Relaxed structures: K2PdHg2Cl8

In K2PdHg2Cl8, every Hg atom was replaced by Mg, Cu, Zn or Cd. Each began in the structure of K2PdHg2Cl8, and the atoms and the lattice relaxed within its symmetry.

K2PdHg2Cl8 (C2/m), relaxed in PBEsol:
{"group": "C2/m", "cell": {"a": 11.139, "b": 6.678, "c": 9.675, "beta": 107.44}, "sites": [["Cl", "4i", 0.0858, 0, 0.6907], ["Cl", "4i", 0.1491, 0.5, 0.5057], ["Cl", "8j", 0.1327, 0.2406, 0.1312], ["Hg", "4i", 0.1332, 0, 0.3985], ["K", "4i", 0.1062, 0.5, 0.8369], ["Pd", "2a", 0, 0, 0]]}

K2PdHg2Cl8 (C2/m), relaxed in r2SCAN:
{"group": "C2/m", "cell": {"a": 11.271, "b": 6.749, "c": 9.735, "beta": 107.75}, "sites": [["Cl", "4i", 0.0839, 0, 0.6923], ["Cl", "4i", 0.1497, 0.5, 0.5037], ["Cl", "8j", 0.1345, 0.2407, 0.1299], ["Hg", "4i", 0.1337, 0, 0.3985], ["K", "4i", 0.104, 0.5, 0.836], ["Pd", "2a", 0, 0, 0]]}

K2PdMg2Cl8 (C2/m), unstable to distortion according to a learned potential, relaxed in r2SCAN:
{"group": "C2/m", "cell": {"a": 11.451, "b": 6.68, "c": 8.793, "beta": 105.66}, "sites": [["Cl", "4i", 0.0944, 0, 0.675], ["Cl", "4i", 0.1617, 0.5, 0.5036], ["Cl", "8j", 0.1217, 0.2361, 0.1592], ["K", "4i", 0.1094, 0.5, 0.8218], ["Mg", "4i", 0.1259, 0, 0.4047], ["Pd", "2a", 0, 0, 0]]}

K2PdCu2Cl8 (C2/m), spin-polarized, unstable to distortion according to a learned potential, relaxed in r2SCAN:
{"group": "C2/m", "cell": {"a": 10.8, "b": 7.025, "c": 8.665, "beta": 104.36}, "sites": [["Cl", "4i", 0.0892, 0, 0.6692], ["Cl", "4i", 0.1681, 0.5, 0.5044], ["Cl", "8j", 0.1275, 0.2273, 0.155], ["Cu", "4i", 0.1244, 0, 0.4133], ["K", "4i", 0.1036, 0.5, 0.8237], ["Pd", "2a", 0, 0, 0]]}

K2PdZn2Cl8 (C2/m), relaxed in r2SCAN (doubtful: it relaxed to a cell whose proportions differ from the given one's by over 8%):
{"group": "C2/m", "cell": {"a": 11.412, "b": 6.635, "c": 9.909, "beta": 111.94}, "sites": [["Cl", "4i", 0.0585, 0, 0.6911], ["Cl", "4i", 0.1676, 0.5, 0.504], ["Cl", "8j", 0.1378, 0.2411, 0.1436], ["K", "4i", 0.0826, 0.5, 0.7808], ["Pd", "2a", 0, 0, 0], ["Zn", "4i", 0.1398, 0, 0.3369]]}

K2PdCd2Cl8 (C2/m), unstable to distortion according to a learned potential, relaxed in r2SCAN:
{"group": "C2/m", "cell": {"a": 11.617, "b": 6.604, "c": 9.079, "beta": 106.28}, "sites": [["Cd", "4i", 0.1303, 0, 0.4074], ["Cl", "4i", 0.0935, 0, 0.6847], ["Cl", "4i", 0.1511, 0.5, 0.4985], ["Cl", "8j", 0.126, 0.2405, 0.1462], ["K", "4i", 0.1069, 0.5, 0.8222], ["Pd", "2a", 0, 0, 0]]}
